PdCuTe4 (P2/m)

The starting structure is a calculated one from the Alexandria database (agm003740572).

The geometry is from r2SCAN (our DFT code, 500 eV cutoff) under symmetry constraints. Values from the hybrid HSE06 (our DFT code), PBEsol (our DFT code) and the machine-learned potential SevenNet-0 follow a separate relaxation.

Computing times, on virtual CPUs of a shared AMD EPYC server
Method | k-points | One run
r2SCAN (our DFT code) | 7×9×5 | 85 s on 1 CPU
r2SCAN (GPAW) | 7×9×5 | not given
PBEsol (our DFT code) | 7×9×5 | 49 s on 1 CPU
rSCAN (VASP) | 7×9×5 | not given
TASK (VASP) | 7×9×5 | not given
HSEsol (our DFT code) | 7×9×5 | 54 s on 8 CPUs
HSE06 (our DFT code) | 7×9×5 | 57 s on 8 CPUs
SevenNet-0 | n/a | under 1 s on 1 CPU
PBEsol+DMFT (w2dynamics) | 10×6×6 | not given
One run is the wall time to compute the 6-atom cell from scratch, at fixed geometry with those k-points, plus any analysis of its bands, orbitals and charges, which differs between methods. DMFT's k-points and times are for primitive cells, which can have fewer atoms, and one run covers its bands and all the iterations of its loop.

HSE06 tends to make a metal's bands too wide and its moments too large, so a GGA is often nearer to measurement. The density of states is a broadened average over interpolated bands, and can be 20% or more from the value at the Fermi level itself.

{"space_group": "P2/m (No. 10)", "abc_angstrom": [5.302, 3.999, 7.147], "angles": [90, 90.58, 90], "sites": [["Cu", "1a", 0, 0, 0], ["Pd", "1f", 0, 0.5, 0.5], ["Te", "2m", 0.2922, 0, 0.3627], ["Te", "2n", 0.7678, 0.5, 0.1594]]}

Property | r2SCAN | HSE06 | PBEsol | SevenNet-0
Formation energy (eV/atom) | −0.169 | −0.201 | −0.197 | −0.216
Volume per atom (Å³) | 25.26 | 24.90 | 23.32 | 25.31
Bulk modulus (GPa) | n/a | n/a | 71 | 43
Density of states within 0.4 eV of E_F (states/eV per atom) | 0.50 | 0.42 | 0.54 | n/a
Shear modulus (GPa) | n/a | n/a | 31 | 6
Debye temperature from elasticity (K) | n/a | n/a | 230 | 106

It has no band gap in r2SCAN. It has none in HSEsol or HSE06 either. Dynamical mean-field theory (PBEsol+DMFT in w2dynamics; U = 5.1 eV and J = 0.7 eV on Pd d; a static U of 2 eV on Te p) describes the paramagnet at 600 K. Such results depend on U and J, and some true Mott insulators stay metals. The paramagnet is a Fermi liquid. It has a mass enhancement of 1.0 and no large unscreened d moment.

At 0 K, PBEsol finds no imaginary vibration at the zone centre.